Magnetic moments of VCrRh2B2 (P-62m)

The starting structure is that of TiCrIr2B2 (P-62m), with Ti replaced by V, and Ir replaced by Rh.

Method
VASP relaxed the atoms and the lattice in PBE, with PBE PAW potentials (B, V_pv, Cr_pv, Rh_pv), a 520 eV cutoff, Gaussian smearing of 0.1 eV and 4×4×9 k-points along the computed cell's own vectors. The spins are collinear and spin–orbit coupling is left out, so no moment has an orbital part. An atom's moment is the part within a sphere round it, so the atoms' moments needn't add up to the cell's.

Computing times, on virtual CPUs of a shared server
Method | k-points | Work | Runs | Total CPU time
PBE (VASP) | 4×4×9 | 1 cell of 18 atoms, relaxed | 5 | 3.2 h
A total includes any relaxation, mostly from another method's geometry, and further runs for band edges, spin states, other properties or references, whose cells and meshes can differ.

The PBE formation energy is against the pure elements, each relaxed by the same method, and has no fitted corrections. In a test on known compounds, such values lay typically 0.05 eV per atom from measured enthalpies, and over 0.18 in one case of ten. It doesn't show whether the crystal is stable against other compounds.

Results
Property | Method and value
Net spin moment of the 18-atom cell | PBE gives 0.00 μB
Formation energy | PBE gives −0.420 eV/atom
Volume | PBE gives 10.70 Å³ per atom

In PBE the state given has no atom with a moment of 0.1 μB or more, and no gap or one of under 0.1 eV. Its spins started with sizes of 2.5 μB on V and 3 μB on Cr. The crystal was first relaxed from a start with parallel spins, and two other patterns of signs were then tried at that geometry. Both ended with much the same moments as the first. An order that wasn't tried may lie lower. The relaxation kept the symmetry of the atoms and their starting spins. Any distortions of under 0.02 Å were then averaged out.

Structure
The crystal is hexagonal (P-62m). Its 18-atom cell in POSCAR format:
VCrRh2B2
1.0
8.817 0 0
-4.4085 7.6357 0
0 0 2.86
B V Cr Rh
6 3 3 6
Direct
0 0 0.5
0 0.2026 0.5
0.2026 0 0.5
0.7974 0.7974 0.5
0.6667 0.3333 0
0.3333 0.6667 0
0 0.3912 0
0.3912 0 0
0.6088 0.6088 0
0.8274 0 0
0.1726 0.1726 0
0 0.8274 0
0.7026 0.1711 0.5
0.4685 0.2974 0.5
0.8289 0.5315 0.5
0.2974 0.4685 0.5
0.5315 0.8289 0.5
0.1711 0.7026 0.5

Spin moments in μB, in the same order of atoms:
PBE: 0.00 0.00 0.00 0.00 0.00 0.00 0.00 0.00 0.00 0.00 0.00 0.00 0.00 0.00 0.00 0.00 0.00 0.00